Relaxed structures: ZnSnP2

In ZnSnP2, a fraction x of the P atoms was replaced by Sb. Every composition used one cell of 12 atoms with 6 of these sites, and the atoms and the lattice relaxed.

Zn3Sn3SbP5 (Cm), relaxed in PBEsol (doubtful: it relaxed to a cell whose proportions differ from the given one's by over 8%):
{"group": "Cm", "cell": {"a": 7.041, "b": 12.221, "c": 6.976, "beta": 109.63}, "sites": [["P", "2a", 0.2936, 0.5, 0.3802], ["P", "4b", 0.2931, 0.1694, 0.3792], ["P", "4b", 0.3089, 0.3343, 0.928], ["Sb", "2a", 0.3174, 0, 0.9536], ["Sn", "2a", 0.1806, 0, 0.539], ["Sn", "4b", 0.1835, 0.3336, 0.5497], ["Zn", "2a", 0.1989, 0.5, 0.0123], ["Zn", "4b", 0.1557, 0.1823, 0.0101]]}

Zn3Sn3Sb4P2 (Cm), relaxed in PBEsol (doubtful: it relaxed to a cell whose proportions differ from the given one's by over 8%):
{"group": "Cm", "cell": {"a": 7.407, "b": 12.87, "c": 7.415, "beta": 109.9}, "sites": [["P", "2a", 0.1309, 0, 0.3931], ["P", "2a", 0.1436, 0.5, 0.923], ["Sb", "4b", 0.1206, 0.3334, 0.3704], ["Sb", "4b", 0.1487, 0.1651, 0.949], ["Sn", "2a", 0.0057, 0.5, 0.5603], ["Sn", "4b", 0.0251, 0.1557, 0.5518], ["Zn", "2a", 0.4846, 0.5, 0.0327], ["Zn", "4b", 0.0097, 0.3473, 0.9837]]}

Zn3Sn3Sb5P (Cm), relaxed in PBEsol (doubtful: it relaxed to a cell whose proportions differ from the given one's by over 8%):
{"group": "Cm", "cell": {"a": 7.518, "b": 13.039, "c": 7.561, "beta": 109.22}, "sites": [["P", "2a", 0.3586, 0, 0.0735], ["Sb", "2a", 0.371, 0.5, 0.6218], ["Sb", "4b", 0.3519, 0.3326, 0.0526], ["Sb", "4b", 0.3742, 0.1638, 0.6225], ["Sn", "2a", 0.4746, 0, 0.427], ["Sn", "4b", 0.4798, 0.3328, 0.4419], ["Zn", "2a", 0.0303, 0, 0.0098], ["Zn", "4b", 0.4903, 0.1521, 0.0074]]}

ZnSnSb2 (Cm), relaxed in r2SCAN:
{"group": "Cm", "cell": {"a": 7.732, "b": 4.468, "c": 7.739, "beta": 109.49}, "sites": [["Sb", "2a", 0.3543, 0, 0.0626], ["Sb", "2a", 0.3735, 0.5, 0.62], ["Sn", "2a", 0.4818, 0, 0.4457], ["Zn", "2a", 0.4995, 0.5, 0.9987]]}

ZnSnSb2 (Cm), relaxed in PBEsol (doubtful: it relaxed to a cell whose proportions differ from the given one's by over 8%):
{"group": "Cm", "cell": {"a": 7.687, "b": 4.444, "c": 7.673, "beta": 109.58}, "sites": [["Sb", "2a", 0.1255, 0, 0.3774], ["Sb", "2a", 0.1469, 0.5, 0.9408], ["Sn", "2a", 0.0181, 0.5, 0.5538], ["Zn", "2a", 0.0006, 0, 0.0011]]}
